Relaxed structures: NbMoCu2Al8

One point defect at a time was put into NbMoCu2Al8: Al vacancy (next to 6 Al, 3 Cu and 3 Nb); Cu vacancy (next to 9 Al and 3 Mo); Mo-on-Cu antisite (next to 9 Al and 3 Mo). The perfect cell has 36 atoms. Its lattice was held, and the atoms relaxed.

NbMoCu2Al8 (P312), relaxed in r2SCAN (VASP):
{"group": "P312", "cell": {"a": 4.898, "c": 8.661}, "sites": [["Al", "1b", 0, 0, 0.5], ["Al", "1c", "1/3", "2/3", 0], ["Al", "6l", 0.3361, 0.0111, 0.7553], ["Cu", "1a", 0, 0, 0], ["Cu", "1f", "2/3", "1/3", 0.5], ["Mo", "1e", "2/3", "1/3", 0], ["Nb", "1d", "1/3", "2/3", 0.5]]}

NbMoCu2Al8 (P312), relaxed in PBEsol (GPAW):
{"group": "P312", "cell": {"a": 4.905, "c": 8.653}, "sites": [["Al", "1b", 0, 0, 0.5], ["Al", "1c", "1/3", "2/3", 0], ["Al", "6l", 0.3372, 0.0113, 0.7552], ["Cu", "1a", 0, 0, 0], ["Cu", "1f", "2/3", "1/3", 0.5], ["Mo", "1e", "2/3", "1/3", 0], ["Nb", "1d", "1/3", "2/3", 0.5]]}

A neutral Al vacancy (next to 6 Al, 3 Cu and 3 Nb) in NbMoCu2Al8 (P312), 36-atom cell, relaxed in r2SCAN (VASP):
{"group": "R32", "cell": {"a": 8.483, "c": 25.984}, "sites": [["Al", "6c", 0, 0, 0.3334], ["Al", "9e", 0, 0.6449, 0.5], ["Al", "18f", 0.0807, 0.2158, 0.0839], ["Al", "18f", 0.0897, 0.8685, 0.4165], ["Al", "18f", 0.0953, 0.2161, 0.7512], ["Cu", "3b", 0, 0, 0.5], ["Cu", "6c", 0, 0, 0.1669], ["Cu", "9d", 0, 0.3705, 0], ["Mo", "9e", 0, 0.3149, 0.5], ["Nb", "9d", 0, 0.7155, 0]]}

A neutral Al vacancy (next to 6 Al, 3 Cu and 3 Nb) in NbMoCu2Al8 (P312), 36-atom cell, relaxed in PBEsol (GPAW):
{"group": "R32", "cell": {"a": 8.497, "c": 25.96}, "sites": [["Al", "6c", 0, 0, 0.1667], ["Al", "9d", 0, 0.6476, 0], ["Al", "18f", 0.0812, 0.216, 0.5837], ["Al", "18f", 0.0922, 0.8703, 0.9165], ["Al", "18f", 0.0971, 0.2173, 0.2513], ["Cu", "3a", 0, 0, 0], ["Cu", "6c", 0, 0, 0.3332], ["Cu", "9e", 0, 0.369, 0.5], ["Mo", "9d", 0, 0.3168, 0], ["Nb", "9e", 0, 0.7146, 0.5]]}

A neutral Cu vacancy (next to 9 Al and 3 Mo) in NbMoCu2Al8 (P312), 36-atom cell, relaxed in r2SCAN (VASP):
{"group": "R32", "cell": {"a": 8.483, "c": 25.984}, "sites": [["Al", "3b", 0, 0, 0.5], ["Al", "6c", 0, 0, 0.1646], ["Al", "9d", 0, 0.6322, 0], ["Al", "18f", 0.0816, 0.2133, 0.2506], ["Al", "18f", 0.0854, 0.8685, 0.9192], ["Al", "18f", 0.0932, 0.2205, 0.5841], ["Cu", "6c", 0, 0, 0.334], ["Cu", "9e", 0, 0.3563, 0.5], ["Mo", "9d", 0, 0.3023, 0], ["Nb", "9e", 0, 0.6821, 0.5]]}

A neutral Cu vacancy (next to 9 Al and 3 Mo) in NbMoCu2Al8 (P312), 36-atom cell, relaxed in PBEsol (GPAW):
{"group": "R32", "cell": {"a": 8.497, "c": 25.96}, "sites": [["Al", "3b", 0, 0, 0.5], ["Al", "6c", 0, 0, 0.1646], ["Al", "9d", 0, 0.6426, 0], ["Al", "18f", 0.0907, 0.2175, 0.2506], ["Al", "18f", 0.0966, 0.8791, 0.9199], ["Al", "18f", 0.101, 0.2234, 0.5845], ["Cu", "6c", 0, 0, 0.3338], ["Cu", "9e", 0, 0.3408, 0.5], ["Mo", "9d", 0, 0.3177, 0], ["Nb", "9e", 0, 0.671, 0.5]]}

A neutral Mo-on-Cu antisite (next to 9 Al and 3 Mo) in NbMoCu2Al8 (P312), 36-atom cell, relaxed in r2SCAN (VASP):
{"group": "R32", "cell": {"a": 8.483, "c": 25.984}, "sites": [["Al", "3b", 0, 0, 0.5], ["Al", "6c", 0, 0, 0.1683], ["Al", "9d", 0, 0.6582, 0], ["Al", "18f", 0.0995, 0.219, 0.2515], ["Al", "18f", 0.1037, 0.2195, 0.5845], ["Al", "18f", 0.1082, 0.2216, 0.9151], ["Cu", "6c", 0, 0, 0.333], ["Cu", "9e", 0, 0.332, 0.5], ["Mo", "3a", 0, 0, 0], ["Mo", "9d", 0, 0.3174, 0], ["Nb", "9e", 0, 0.6684, 0.5]]}

A neutral Mo-on-Cu antisite (next to 9 Al and 3 Mo) in NbMoCu2Al8 (P312), 36-atom cell, relaxed in PBEsol (GPAW):
{"group": "R32", "cell": {"a": 8.497, "c": 25.96}, "sites": [["Al", "3b", 0, 0, 0.5], ["Al", "6c", 0, 0, 0.1684], ["Al", "9d", 0, 0.6594, 0], ["Al", "18f", 0.1001, 0.2198, 0.2517], ["Al", "18f", 0.1039, 0.2202, 0.5845], ["Al", "18f", 0.1085, 0.2217, 0.9152], ["Cu", "6c", 0, 0, 0.3332], ["Cu", "9e", 0, 0.3329, 0.5], ["Mo", "3a", 0, 0, 0], ["Mo", "9d", 0, 0.3175, 0], ["Nb", "9e", 0, 0.6689, 0.5]]}
